Relaxed structures: MgFeCl6

In MgFeCl6, the spins of the Fe atoms were started parallel, alternating in sign from one plane of Fe to the next, or absent. Indices refer to the conventional cell of the ordered crystal (R-3). On the hexagonal axes of the simpler crystal in which Mg and Fe aren't told apart, (0001) is of the type {0001} and (10-10) is of the type {10-10}. The atoms, the lattice and the sizes of the moments relaxed in each state.

MgFeCl6 (R-3), spins ferromagnetic, relaxed in PBEsol (VASP):
{"group": "R-3", "cell": {"a": 5.905, "c": 15.945}, "sites": [["Cl", "18f", 0.0096, 0.6943, 0.4205], ["Fe", "3b", 0, 0, 0.5], ["Mg", "3a", 0, 0, 0]]}

MgFeCl6 (R-3), spins alternating (0001) planes, relaxed in PBEsol (VASP):
{"group": "R-3", "cell": {"a": 5.902, "c": 15.944}, "sites": [["Cl", "18f", 0.0103, 0.316, 0.4206], ["Fe", "3b", 0, 0, 0.5], ["Mg", "3a", 0, 0, 0]]}

MgFeCl6 (started in R-3), spins alternating (10-10) planes, relaxed in PBEsol (VASP):
{"group": "P-1", "cell": {"a": 5.901, "b": 5.905, "c": 6.311, "alpha": 117.84, "beta": 90.06, "gamma": 119.95}, "sites": [["Cl", "2i", 0.104, 0.831, 0.2619], ["Cl", "2i", 0.2746, 0.8439, 0.739], ["Cl", "2i", 0.4311, 0.5355, 0.2613], ["Fe", "1f", 0.5, 0, 0.5], ["Mg", "1a", 0, 0, 0]]}

MgFeCl6 (started in R-3), spins alternating (10-11) planes, relaxed in PBEsol (VASP):
{"group": "P-1", "cell": {"a": 5.901, "b": 5.902, "c": 6.312, "alpha": 90.04, "beta": 117.85, "gamma": 119.94}, "sites": [["Cl", "2i", 0.1565, 0.4311, 0.2608], ["Cl", "2i", 0.1693, 0.2736, 0.7384], ["Cl", "2i", 0.4645, 0.8949, 0.7383], ["Fe", "1g", 0, 0.5, 0.5], ["Mg", "1a", 0, 0, 0]]}

MgFeCl6 (R-3), no spin, relaxed in PBEsol (VASP):
{"group": "R-3", "cell": {"a": 5.874, "c": 15.751}, "sites": [["Cl", "18f", 0.014, 0.6521, 0.0871], ["Fe", "3b", 0, 0, 0.5], ["Mg", "3a", 0, 0, 0]]}
